Relaxed structures: MgCdS2

Films of MgCdS2 with (100) faces were cut to different thicknesses. Each has the bulk's composition, and bare surfaces. Indices refer to the conventional cell of the ordered crystal (P-4m2). On the cubic axes of the simpler crystal in which Mg and Cd aren't told apart, (100) is of the type {110}. The in-plane lattice was held at the bulk's, and all atoms relaxed.

MgCdS2 (P-4m2), relaxed in r2SCAN+D4:
{"group": "P-4m2", "cell": {"a": 4.071, "c": 11.46}, "sites": [["Cd", "2g", 0, 0.5, 0.631], ["Mg", "2g", 0, 0.5, 0.1193], ["S", "1a", 0, 0, 0], ["S", "1d", 0, 0, 0.5], ["S", "2f", 0.5, 0.5, 0.2375]]}

The (100) surface of MgCdS2 (P-4m2), 6.1 Å film, relaxed in HSE06:
12
Lattice="4.0903 0 0 0 11.5023 0 0 0 17.0688" pbc="T T F"
S 2.045 2.689 6.367
S 2.045 8.734 6.429
Mg 0 1.568 6.779
Cd 0 7.45 6.849
Cd 2.045 4.029 8.534
S 0 5.582 8.534
Mg 2.045 10.006 8.534
S 0 11.396 8.534
Cd 0 7.45 10.22
Mg 0 1.568 10.289
S 2.045 8.734 10.64
S 2.045 2.689 10.701

The (100) surface of MgCdS2 (P-4m2), 6.1 Å film, relaxed in PBEsol:
12
Lattice="4.0688 0 0 0 11.4063 0 0 0 17.0688" pbc="T T F"
S 2.034 2.707 6.349
S 2.034 8.646 6.419
Mg 0 1.574 6.793
Cd 0 7.388 6.901
Cd 2.034 3.968 8.534
S 0 5.503 8.534
Mg 2.034 9.898 8.534
S 0 11.294 8.534
Cd 0 7.388 10.167
Mg 0 1.574 10.276
S 2.034 8.646 10.649
S 2.034 2.707 10.72

The (100) surface of MgCdS2 (P-4m2), 6.1 Å film, relaxed in r2SCAN:
12
Lattice="4.0859 0 0 0 11.5019 0 0 0 17.0688" pbc="T T F"
S 2.043 2.692 6.354
S 2.043 8.738 6.431
Mg 0 1.569 6.772
Cd 0 7.453 6.873
Cd 2.043 4.008 8.534
S 0 5.564 8.534
Mg 2.043 10.013 8.534
S 0 11.402 8.534
Cd 0 7.453 10.195
Mg 0 1.569 10.297
S 2.043 8.738 10.638
S 2.043 2.692 10.714

The (100) surface of MgCdS2 (P-4m2), 6.1 Å film, relaxed in r2SCAN+D4:
12
Lattice="4.0714 0 0 0 11.4602 0 0 0 17.0688" pbc="T T F"
S 2.036 2.688 6.348
S 2.036 8.713 6.429
Mg 0 1.559 6.767
Cd 0 7.422 6.874
Cd 2.036 3.985 8.534
S 0 5.541 8.534
Mg 2.036 9.976 8.534
S 0 11.364 8.534
Cd 0 7.422 10.195
Mg 0 1.559 10.302
S 2.036 8.713 10.64
S 2.036 2.688 10.72

The (100) surface of MgCdS2 (P-4m2), 10.2 Å film, relaxed in HSE06:
20
Lattice="4.0903 0 0 0 11.5023 0 0 0 21.1376" pbc="T T F"
S 2.045 2.675 6.336
S 2.045 8.82 6.42
Mg 0 1.589 6.838
Cd 0 7.564 6.899
Cd 2.045 4.125 8.391
S 0 5.645 8.488
Mg 2.045 10.056 8.516
S 0 11.426 8.579
Mg 0 1.355 10.569
S 2.045 2.727 10.569
Cd 0 7.116 10.569
S 2.045 8.656 10.569
S 0 5.645 12.65
Mg 2.045 10.056 12.622
S 0 11.426 12.558
Cd 2.045 4.125 12.747
Cd 0 7.564 14.239
Mg 0 1.589 14.299
S 2.045 8.82 14.717
S 2.045 2.675 14.802

The (100) surface of MgCdS2 (P-4m2), 10.2 Å film, relaxed in PBEsol:
20
Lattice="4.0688 0 0 0 11.4063 0 0 0 21.1376" pbc="T T F"
S 2.034 2.705 6.33
S 2.034 8.723 6.418
Mg 0 1.614 6.871
Cd 0 7.501 6.964
Cd 2.034 4.085 8.408
S 0 5.58 8.515
Mg 2.034 9.95 8.516
S 0 11.324 8.581
Mg 0 1.34 10.569
S 2.034 2.714 10.569
Cd 0 7.045 10.569
S 2.034 8.562 10.569
S 0 5.58 12.622
Mg 2.034 9.95 12.621
S 0 11.324 12.556
Cd 2.034 4.085 12.73
Cd 0 7.501 14.174
Mg 0 1.614 14.266
S 2.034 8.723 14.72
S 2.034 2.705 14.807

The (100) surface of MgCdS2 (P-4m2), 10.2 Å film, relaxed in r2SCAN:
20
Lattice="4.0859 0 0 0 11.5019 0 0 0 21.1376" pbc="T T F"
S 2.043 2.677 6.327
S 2.043 8.826 6.423
Mg 0 1.588 6.834
Cd 0 7.572 6.926
Cd 2.043 4.115 8.389
S 0 5.636 8.492
Mg 2.043 10.058 8.52
S 0 11.428 8.581
Mg 0 1.358 10.569
S 2.043 2.727 10.569
Cd 0 7.109 10.569
S 2.043 8.654 10.569
S 0 5.636 12.646
Mg 2.043 10.058 12.618
S 0 11.428 12.556
Cd 2.043 4.115 12.748
Cd 0 7.572 14.211
Mg 0 1.588 14.303
S 2.043 8.826 14.715
S 2.043 2.677 14.811

The (100) surface of MgCdS2 (P-4m2), 10.2 Å film, relaxed in r2SCAN+D4:
20
Lattice="4.0714 0 0 0 11.4602 0 0 0 21.1376" pbc="T T F"
S 2.036 2.669 6.326
S 2.036 8.803 6.427
Mg 0 1.575 6.833
Cd 0 7.545 6.935
Cd 2.036 4.094 8.392
S 0 5.614 8.497
Mg 2.036 10.022 8.526
S 0 11.389 8.588
Mg 0 1.355 10.569
S 2.036 2.719 10.569
Cd 0 7.081 10.569
S 2.036 8.623 10.569
S 0 11.389 12.549
S 0 5.614 12.641
Mg 2.036 10.022 12.611
Cd 2.036 4.094 12.745
Cd 0 7.545 14.203
Mg 0 1.575 14.304
S 2.036 8.803 14.711
S 2.036 2.669 14.812

The (100) surface of MgCdS2 (P-4m2), 14.2 Å film, relaxed in HSE06:
28
Lattice="4.0903 0 0 0 11.5023 0 0 0 25.2063" pbc="T T F"
S 2.045 2.695 6.32
S 2.045 8.839 6.405
Mg 0 1.617 6.844
Cd 0 7.585 6.891
Cd 2.045 4.157 8.363
S 0 5.673 8.489
Mg 2.045 10.089 8.491
S 0 11.45 8.582
S 2.045 2.713 10.523
S 2.045 8.697 10.545
Mg 0 1.347 10.603
Cd 0 7.174 10.566
Cd 2.045 4.175 12.603
S 0 5.681 12.603
Mg 2.045 10.051 12.603
S 0 11.434 12.603
Mg 0 1.347 14.603
Cd 0 7.174 14.64
S 2.045 2.713 14.683
S 2.045 8.697 14.661
S 0 11.45 16.625
S 0 5.673 16.717
Mg 2.045 10.089 16.716
Cd 2.045 4.157 16.843
Cd 0 7.585 18.315
Mg 0 1.617 18.362
S 2.045 8.839 18.801
S 2.045 2.695 18.886

The (100) surface of MgCdS2 (P-4m2), 14.2 Å film, relaxed in PBEsol:
28
Lattice="4.0688 0 0 0 11.4063 0 0 0 25.2063" pbc="T T F"
S 2.034 2.726 6.325
S 2.034 8.743 6.413
Mg 0 1.644 6.89
Cd 0 7.524 6.969
Cd 2.034 4.118 8.39
S 0 5.609 8.528
Mg 2.034 9.988 8.499
S 0 11.354 8.598
S 2.034 2.707 10.535
S 2.034 8.599 10.548
Mg 0 1.339 10.617
Cd 0 7.101 10.577
Cd 2.034 4.148 12.603
S 0 5.631 12.603
Mg 2.034 9.942 12.603
S 0 11.325 12.603
Mg 0 1.339 14.589
Cd 0 7.101 14.63
S 2.034 2.707 14.671
S 2.034 8.599 14.659
S 0 11.354 16.608
S 0 5.609 16.678
Mg 2.034 9.988 16.707
Cd 2.034 4.118 16.817
Cd 0 7.524 18.238
Mg 0 1.644 18.317
S 2.034 8.743 18.793
S 2.034 2.726 18.882

The (100) surface of MgCdS2 (P-4m2), 14.2 Å film, relaxed in r2SCAN:
28
Lattice="4.0859 0 0 0 11.5019 0 0 0 25.2063" pbc="T T F"
S 2.043 2.699 6.313
S 2.043 8.842 6.409
Mg 0 1.62 6.842
Cd 0 7.59 6.921
Cd 2.043 4.145 8.367
S 0 5.663 8.498
Mg 2.043 10.093 8.493
S 0 11.455 8.584
S 2.043 2.711 10.529
S 2.043 8.697 10.543
Mg 0 1.346 10.607
Cd 0 7.172 10.564
Cd 2.043 4.179 12.603
S 0 5.684 12.603
Mg 2.043 10.045 12.603
S 0 11.429 12.603
Mg 0 1.346 14.599
Cd 0 7.172 14.642
S 2.043 2.711 14.678
S 2.043 8.697 14.663
S 0 11.455 16.622
S 0 5.663 16.708
Mg 2.043 10.093 16.713
Cd 2.043 4.145 16.839
Cd 0 7.59 18.285
Mg 0 1.62 18.364
S 2.043 8.842 18.797
S 2.043 2.699 18.893

The (100) surface of MgCdS2 (P-4m2), 14.2 Å film, relaxed in r2SCAN+D4:
28
Lattice="4.0714 0 0 0 11.4602 0 0 0 25.2063" pbc="T T F"
S 2.036 2.694 6.319
S 2.036 8.817 6.419
Mg 0 1.609 6.848
Cd 0 7.561 6.938
Cd 2.036 4.124 8.379
S 0 5.64 8.513
Mg 2.036 10.057 8.504
S 0 11.415 8.596
S 2.036 2.701 10.536
S 2.036 8.668 10.549
Mg 0 1.341 10.614
Cd 0 7.147 10.571
Cd 2.036 4.164 12.603
S 0 5.664 12.603
Mg 2.036 10.009 12.603
S 0 11.387 12.603
Mg 0 1.341 14.592
Cd 0 7.147 14.635
S 2.036 2.701 14.671
S 2.036 8.668 14.658
S 0 11.415 16.61
S 0 5.64 16.693
Mg 2.036 10.057 16.703
Cd 2.036 4.124 16.827
Cd 0 7.561 18.269
Mg 0 1.609 18.359
S 2.036 8.817 18.787
S 2.036 2.694 18.887

The (100) surface of MgCdS2 (P-4m2), 18.3 Å film, relaxed in HSE06:
36
Lattice="4.0903 0 0 0 11.5023 0 0 0 29.2751" pbc="T T F"
S 2.045 2.702 6.308
S 2.045 8.856 6.395
Mg 0 1.627 6.838
Cd 0 7.602 6.882
Cd 2.045 4.171 8.344
S 0 5.688 8.478
Mg 2.045 10.103 8.482
S 0 11.463 8.579
S 2.045 2.727 10.504
S 2.045 8.707 10.533
Mg 0 1.363 10.601
Cd 0 7.183 10.56
Cd 2.045 4.192 12.577
S 0 5.698 12.604
Mg 2.045 10.074 12.58
S 0 11.451 12.603
Mg 0 1.327 14.638
S 2.045 2.69 14.638
Cd 0 7.218 14.638
S 2.045 8.726 14.638
Cd 2.045 4.192 16.698
S 0 5.698 16.671
Mg 2.045 10.074 16.695
S 0 11.451 16.673
Mg 0 1.363 18.675
Cd 0 7.183 18.715
S 2.045 8.707 18.742
S 2.045 2.727 18.771
S 0 11.463 20.696
S 0 5.688 20.797
Mg 2.045 10.103 20.793
Cd 2.045 4.171 20.931
Mg 0 1.627 22.437
Cd 0 7.602 22.393
S 2.045 8.856 22.88
S 2.045 2.702 22.967

The (100) surface of MgCdS2 (P-4m2), 18.3 Å film, relaxed in PBEsol:
36
Lattice="4.0688 0 0 0 11.4063 0 0 0 29.2751" pbc="T T F"
S 2.034 2.735 6.323
S 2.034 8.76 6.413
Mg 0 1.656 6.895
Cd 0 7.541 6.972
Cd 2.034 4.135 8.381
S 0 5.625 8.53
Mg 2.034 10.003 8.5
S 0 11.368 8.607
S 2.034 2.722 10.526
S 2.034 8.61 10.545
Mg 0 1.356 10.626
Cd 0 7.111 10.585
Cd 2.034 4.164 12.587
S 0 5.647 12.616
Mg 2.034 9.969 12.588
S 0 11.347 12.616
Mg 0 1.324 14.638
S 2.034 2.69 14.638
Cd 0 7.141 14.638
S 2.034 8.624 14.638
Cd 2.034 4.164 16.688
S 0 5.647 16.66
Mg 2.034 9.969 16.687
S 0 11.347 16.659
Mg 0 1.356 18.649
S 2.034 2.722 18.749
Cd 0 7.111 18.691
S 2.034 8.61 18.73
S 0 5.625 20.746
S 0 11.368 20.668
Mg 2.034 10.003 20.775
Cd 2.034 4.135 20.894
Cd 0 7.541 22.303
Mg 0 1.656 22.38
S 2.034 8.76 22.862
S 2.034 2.735 22.952

The (100) surface of MgCdS2 (P-4m2), 18.3 Å film, relaxed in r2SCAN:
36
Lattice="4.0859 0 0 0 11.5019 0 0 0 29.2751" pbc="T T F"
S 2.043 2.707 6.303
S 2.043 8.859 6.401
Mg 0 1.63 6.839
Cd 0 7.607 6.915
Cd 2.043 4.16 8.35
S 0 5.677 8.489
Mg 2.043 10.106 8.486
S 0 11.467 8.584
S 2.043 2.726 10.512
S 2.043 8.707 10.533
Mg 0 1.363 10.606
Cd 0 7.18 10.563
Cd 2.043 4.194 12.581
S 0 5.699 12.607
Mg 2.043 10.071 12.58
S 0 11.449 12.604
Mg 0 1.326 14.638
S 2.043 2.689 14.638
Cd 0 7.219 14.638
S 2.043 8.728 14.638
Cd 2.043 4.194 16.694
S 0 5.699 16.668
Mg 2.043 10.071 16.695
S 0 11.449 16.671
Mg 0 1.363 18.669
Cd 0 7.18 18.713
S 2.043 8.707 18.742
S 2.043 2.726 18.763
S 0 11.467 20.691
S 0 5.677 20.786
Mg 2.043 10.106 20.789
Cd 2.043 4.16 20.925
Mg 0 1.63 22.437
Cd 0 7.607 22.36
S 2.043 8.859 22.874
S 2.043 2.707 22.972

The (100) surface of MgCdS2 (P-4m2), 18.3 Å film, relaxed in r2SCAN+D4:
36
Lattice="4.0714 0 0 0 11.4602 0 0 0 29.2751" pbc="T T F"
S 2.036 2.7 6.316
S 2.036 8.833 6.418
Mg 0 1.618 6.851
Cd 0 7.578 6.939
Cd 2.036 4.139 8.368
S 0 5.654 8.511
Mg 2.036 10.07 8.504
S 0 11.428 8.604
S 2.036 2.717 10.525
S 2.036 8.676 10.545
Mg 0 1.359 10.62
Cd 0 7.153 10.577
Cd 2.036 4.178 12.589
S 0 5.679 12.616
Mg 2.036 10.035 12.585
S 0 11.407 12.611
Mg 0 1.32 14.638
S 2.036 2.677 14.638
Cd 0 7.196 14.638
S 2.036 8.7 14.638
Cd 2.036 4.178 16.687
S 0 5.679 16.659
Mg 2.036 10.035 16.69
S 0 11.407 16.665
Mg 0 1.359 18.655
S 2.036 2.717 18.75
Cd 0 7.153 18.698
S 2.036 8.676 18.73
S 0 11.428 20.672
S 0 5.654 20.764
Mg 2.036 10.07 20.771
Cd 2.036 4.139 20.907
Cd 0 7.578 22.336
Mg 0 1.618 22.424
S 2.036 8.833 22.857
S 2.036 2.7 22.959
